Relaxed structures: Co2NiSi6

Films of Co2NiSi6 with (100) faces were cut to different thicknesses. Each has the bulk's composition, and bare surfaces. Indices refer to the conventional cell of the ordered crystal (I4/mmm). On the cubic axes of the simpler crystal in which Co and Ni aren't told apart, (100) is of the type {110}. The in-plane lattice was held at the bulk's, and all atoms relaxed.

Co2NiSi6 (I4/mmm), relaxed in PBE (Quantum ESPRESSO):
{"group": "I4/mmm", "cell": {"a": 3.798, "c": 16.14}, "sites": [["Co", "4e", 0, 0, 0.1659], ["Ni", "2b", 0, 0, 0.5], ["Si", "4d", 0, 0.5, 0.25], ["Si", "8g", 0, 0.5, 0.0854]]}

The (100) surface of Co2NiSi6 (I4/mmm), 3.8 Å film, relaxed in PBE (Quantum ESPRESSO):
18
Lattice="16.1401 0 0 0 3.7978 0 0 0 14.8986" pbc="T T F"
Ni 0 1.899 6.398
Co 5.377 1.899 6.428
Co 10.763 1.899 6.428
Si 1.427 0 6.578
Si 3.994 0 6.586
Si 6.782 0 6.564
Si 9.358 0 6.564
Si 12.146 0 6.586
Si 14.713 0 6.578
Si 1.288 1.899 8.335
Si 4.076 1.899 8.313
Si 6.643 1.899 8.32
Si 9.497 1.899 8.32
Si 12.064 1.899 8.313
Si 14.852 1.899 8.335
Co 2.693 0 8.47
Ni 8.07 0 8.501
Co 13.447 0 8.47

The (100) surface of Co2NiSi6 (I4/mmm), 5.7 Å film, relaxed in PBE (Quantum ESPRESSO):
27
Lattice="16.1401 0 0 0 3.7978 0 0 0 16.7973" pbc="T T F"
Si 1.368 0 6.492
Si 4.022 0 6.546
Si 6.713 0 6.514
Si 9.427 0 6.514
Si 12.118 0 6.546
Si 14.773 0 6.492
Ni 0 1.899 6.498
Co 5.377 1.899 6.52
Co 10.763 1.899 6.52
Co 2.668 0 8.399
Ni 8.07 0 8.399
Co 13.472 0 8.399
Si 1.348 1.899 8.399
Si 4.031 1.899 8.399
Si 6.676 1.899 8.399
Si 9.464 1.899 8.399
Si 12.109 1.899 8.399
Si 14.792 1.899 8.399
Si 1.368 0 10.305
Si 4.022 0 10.251
Si 6.713 0 10.284
Si 9.427 0 10.284
Si 12.118 0 10.251
Si 14.773 0 10.305
Ni 0 1.899 10.299
Co 5.377 1.899 10.277
Co 10.763 1.899 10.277
